Relaxed structures: CaZrSn2Si2

In CaZrSn2Si2, every Sn atom was replaced by Ga, As or Pb. Each began in the structure of CaZrSn2Si2, and the atoms and the lattice relaxed within its symmetry.

CaZrSn2Si2 (Imm2), unstable to distortion according to a learned potential, relaxed in PBE (VASP):
{"group": "Imm2", "cell": {"a": 3.685, "b": 3.834, "c": 20.251}, "sites": [["Ca", "2a", 0, 0, 0.0713], ["Si", "2a", 0, 0, 0.4991], ["Si", "2b", 0, 0.5, 0.2732], ["Sn", "2a", 0, 0, 0.6762], ["Sn", "2b", 0, 0.5, 0.4098], ["Zr", "2b", 0, 0.5, 0.8144]]}

CaZrGa2Si2 (Imm2), held on the lattice of CaZrSn2Si2, relaxed in PBE (VASP):
{"group": "Imm2", "cell": {"a": 3.684, "b": 3.833, "c": 20.264}, "sites": [["Ca", "2a", 0, 0, 0.0447], ["Ga", "2a", 0, 0, 0.6974], ["Ga", "2b", 0, 0.5, 0.4035], ["Si", "2a", 0, 0, 0.4716], ["Si", "2b", 0, 0.5, 0.2839], ["Zr", "2b", 0, 0.5, 0.8429]]}
